Relaxed structures: Ga2AlN3

Hydrostatic pressure was applied to Ga2AlN3. The atoms and the lattice relaxed at each pressure.

Ga2AlN3 (P3m1), at 4 GPa, relaxed in PBEsol (VASP):
{"group": "P3m1", "cell": {"a": 3.138, "c": 15.263}, "sites": [["Al", "1a", 0, 0, 0.8352], ["Al", "1c", "2/3", "1/3", 0.9965], ["Ga", "1a", 0, 0, 0.1625], ["Ga", "1a", 0, 0, 0.5008], ["Ga", "1c", "2/3", "1/3", 0.3316], ["Ga", "1c", "2/3", "1/3", 0.6702], ["N", "1a", 0, 0, 0.2897], ["N", "1a", 0, 0, 0.6281], ["N", "1a", 0, 0, 0.9586], ["N", "1c", "2/3", "1/3", 0.12], ["N", "1c", "2/3", "1/3", 0.4589], ["N", "1c", "2/3", "1/3", 0.7978]]}

Ga2AlN3 (P3m1), at 8 GPa, relaxed in PBEsol (VASP):
{"group": "P3m1", "cell": {"a": 3.119, "c": 15.167}, "sites": [["Al", "1a", 0, 0, 0.8352], ["Al", "1c", "2/3", "1/3", 0.9964], ["Ga", "1a", 0, 0, 0.1625], ["Ga", "1a", 0, 0, 0.5008], ["Ga", "1c", "2/3", "1/3", 0.3316], ["Ga", "1c", "2/3", "1/3", 0.6703], ["N", "1a", 0, 0, 0.2897], ["N", "1a", 0, 0, 0.6281], ["N", "1a", 0, 0, 0.9587], ["N", "1c", "2/3", "1/3", 0.1199], ["N", "1c", "2/3", "1/3", 0.4589], ["N", "1c", "2/3", "1/3", 0.7979]]}

Ga2AlN3 (P3m1), at 12 GPa, relaxed in PBEsol (VASP):
{"group": "P3m1", "cell": {"a": 3.102, "c": 15.079}, "sites": [["Al", "1a", 0, 0, 0.8352], ["Al", "1c", "2/3", "1/3", 0.9963], ["Ga", "1a", 0, 0, 0.1624], ["Ga", "1a", 0, 0, 0.5009], ["Ga", "1c", "2/3", "1/3", 0.3316], ["Ga", "1c", "2/3", "1/3", 0.6703], ["N", "1a", 0, 0, 0.2897], ["N", "1a", 0, 0, 0.6281], ["N", "1a", 0, 0, 0.9587], ["N", "1c", "2/3", "1/3", 0.1199], ["N", "1c", "2/3", "1/3", 0.4589], ["N", "1c", "2/3", "1/3", 0.7979]]}

Ga2AlN3 (P3m1), at 16 GPa, relaxed in PBEsol (VASP):
{"group": "P3m1", "cell": {"a": 3.085, "c": 14.996}, "sites": [["Al", "1a", 0, 0, 0.8352], ["Al", "1c", "2/3", "1/3", 0.9963], ["Ga", "1a", 0, 0, 0.1624], ["Ga", "1a", 0, 0, 0.5009], ["Ga", "1c", "2/3", "1/3", 0.3316], ["Ga", "1c", "2/3", "1/3", 0.6704], ["N", "1a", 0, 0, 0.2896], ["N", "1a", 0, 0, 0.6282], ["N", "1a", 0, 0, 0.9587], ["N", "1c", "2/3", "1/3", 0.1198], ["N", "1c", "2/3", "1/3", 0.4589], ["N", "1c", "2/3", "1/3", 0.798]]}
